Relaxed structures: ScIn2N3

Films of ScIn2N3 with (10-10) faces were cut to different thicknesses. Each has the bulk's composition, and bare surfaces. Indices refer to the conventional cell of the ordered crystal (P-3m1). On the cubic axes of the simpler crystal in which Sc and In aren't told apart, (10-10) is of the type {211}. The in-plane lattice was held at the bulk's, and all atoms relaxed.

ScIn2N3 (P-3m1), relaxed in r2SCAN+D3(BJ)-ATM:
{"group": "P-3m1", "cell": {"a": 3.261, "c": 7.889}, "sites": [["In", "2d", "1/3", "2/3", 0.829], ["N", "1a", 0, 0, 0], ["N", "2d", "1/3", "2/3", 0.3428], ["Sc", "1b", 0, 0, 0.5]]}

The (10-10) surface of ScIn2N3 (P-3m1), 5.6 Å film, relaxed in r2SCAN:
12
Lattice="3.2688 0 0 0 7.9125 0 0 0 17.7056" pbc="T T F"
N 0 2.834 6.689
In 0 6.605 6.671
Sc 1.634 3.828 7.454
N 1.634 7.731 7.576
In 0 1.37 8.189
N 0 5.162 8.323
N 1.634 2.751 9.382
In 1.634 6.543 9.517
N 0 0.182 10.13
Sc 0 4.084 10.251
In 1.634 1.308 11.034
N 1.634 5.078 11.017

The (10-10) surface of ScIn2N3 (P-3m1), 5.6 Å film, relaxed in PBEsol:
12
Lattice="3.26 0 0 0 7.8713 0 0 0 17.7056" pbc="T T F"
N 0 2.814 6.693
In 0 6.539 6.655
Sc 1.63 3.819 7.458
N 1.63 7.67 7.583
In 0 1.349 8.184
N 0 5.099 8.326
N 1.63 2.772 9.379
In 1.63 6.522 9.521
N 0 0.201 10.123
Sc 0 4.052 10.247
N 1.63 5.058 11.013
In 1.63 1.332 11.05

The (10-10) surface of ScIn2N3 (P-3m1), 5.6 Å film, relaxed in r2SCAN+D3(BJ)-ATM:
12
Lattice="3.2607 0 0 0 7.887 0 0 0 17.7056" pbc="T T F"
N 0 2.826 6.683
In 0 6.584 6.666
Sc 1.63 3.823 7.451
N 1.63 7.708 7.576
In 0 1.367 8.191
N 0 5.145 8.328
N 1.63 2.742 9.378
In 1.63 6.52 9.515
N 0 0.179 10.13
Sc 0 4.064 10.255
In 1.63 1.303 11.04
N 1.63 5.061 11.023

The (10-10) surface of ScIn2N3 (P-3m1), 8.5 Å film, relaxed in r2SCAN:
18
Lattice="3.2688 0 0 0 7.9125 0 0 0 20.5289" pbc="T T F"
N 0 2.909 6.701
In 0 6.636 6.679
Sc 1.634 3.811 7.433
N 1.634 7.816 7.495
In 0 1.394 8.222
N 0 5.251 8.409
N 1.634 2.711 9.335
In 1.634 6.557 9.403
N 0 0 10.264
Sc 0 3.956 10.264
In 1.634 1.355 11.126
N 1.634 5.202 11.194
N 0 2.661 12.12
In 0 6.519 12.306
N 1.634 0.096 13.034
Sc 1.634 4.102 13.096
In 0 1.276 13.85
N 0 5.003 13.828

The (10-10) surface of ScIn2N3 (P-3m1), 8.5 Å film, relaxed in PBEsol:
18
Lattice="3.26 0 0 0 7.8713 0 0 0 20.5289" pbc="T T F"
N 0 2.887 6.711
In 0 6.573 6.657
Sc 1.63 3.803 7.458
N 1.63 7.752 7.509
In 0 1.375 8.217
N 0 5.187 8.408
N 1.63 2.704 9.344
In 1.63 6.519 9.404
N 0 0 10.264
Sc 0 3.936 10.264
In 1.63 1.352 11.124
N 1.63 5.168 11.185
N 0 2.684 12.121
In 0 6.496 12.312
N 1.63 0.12 13.02
Sc 1.63 4.068 13.07
N 0 4.985 13.818
In 0 1.298 13.871

The (10-10) surface of ScIn2N3 (P-3m1), 8.5 Å film, relaxed in r2SCAN+D3(BJ)-ATM:
18
Lattice="3.2607 0 0 0 7.887 0 0 0 20.5289" pbc="T T F"
N 0 2.902 6.7
In 0 6.615 6.679
Sc 1.63 3.803 7.436
N 1.63 7.795 7.498
In 0 1.39 8.228
N 0 5.235 8.412
N 1.63 2.702 9.335
In 1.63 6.537 9.403
N 0 0 10.264
Sc 0 3.944 10.264
In 1.63 1.35 11.126
N 1.63 5.185 11.194
N 0 2.652 12.117
In 0 6.497 12.301
N 1.63 0.092 13.031
Sc 1.63 4.084 13.093
N 0 4.985 13.829
In 0 1.272 13.85

The (10-10) surface of ScIn2N3 (P-3m1), 11.3 Å film, relaxed in r2SCAN:
24
Lattice="3.2688 0 0 0 7.9125 0 0 0 23.3522" pbc="T T F"
N 0 2.88 6.712
In 0 6.63 6.656
Sc 1.634 3.79 7.435
N 1.634 7.804 7.488
In 0 1.375 8.246
N 0 5.24 8.395
N 1.634 2.707 9.354
In 1.634 6.544 9.374
N 0 0.022 10.249
Sc 0 3.938 10.257
In 1.634 1.351 11.166
N 1.634 5.2 11.221
N 0 2.713 12.131
In 0 6.562 12.186
Sc 1.634 3.975 13.095
N 1.634 7.89 13.103
In 0 1.369 13.978
N 0 5.205 13.998
N 1.634 2.673 14.957
In 1.634 6.537 15.106
N 0 0.108 15.865
Sc 0 4.122 15.917
N 1.634 5.032 16.64
In 1.634 1.282 16.696

The (10-10) surface of ScIn2N3 (P-3m1), 11.3 Å film, relaxed in PBEsol:
24
Lattice="3.26 0 0 0 7.8713 0 0 0 23.3522" pbc="T T F"
In 0 6.567 6.647
N 0 2.864 6.724
Sc 1.63 3.782 7.464
N 1.63 7.743 7.494
In 0 1.361 8.242
N 0 5.182 8.406
N 1.63 2.707 9.363
In 1.63 6.505 9.377
N 0 0.025 10.247
Sc 0 3.914 10.263
In 1.63 1.349 11.165
N 1.63 5.166 11.221
N 0 2.706 12.131
In 0 6.522 12.187
Sc 1.63 3.957 13.089
N 1.63 7.846 13.105
In 0 1.366 13.975
N 0 5.164 13.989
N 1.63 2.689 14.946
In 1.63 6.51 15.11
N 0 0.128 15.858
Sc 0 4.089 15.888
N 1.63 5.008 16.628
In 1.63 1.304 16.706

The (10-10) surface of ScIn2N3 (P-3m1), 11.3 Å film, relaxed in r2SCAN+D3(BJ)-ATM:
24
Lattice="3.2607 0 0 0 7.887 0 0 0 23.3522" pbc="T T F"
N 0 2.87 6.715
In 0 6.61 6.652
Sc 1.63 3.785 7.44
N 1.63 7.78 7.496
In 0 1.371 8.254
N 0 5.221 8.397
N 1.63 2.699 9.357
In 1.63 6.523 9.377
N 0 0.021 10.253
Sc 0 3.926 10.26
In 1.63 1.346 11.169
N 1.63 5.183 11.221
N 0 2.704 12.131
In 0 6.541 12.183
Sc 1.63 3.961 13.092
N 1.63 7.866 13.099
In 0 1.364 13.975
N 0 5.188 13.995
N 1.63 2.666 14.955
In 1.63 6.516 15.098
N 0 0.107 15.856
Sc 0 4.102 15.912
N 1.63 5.017 16.637
In 1.63 1.277 16.701
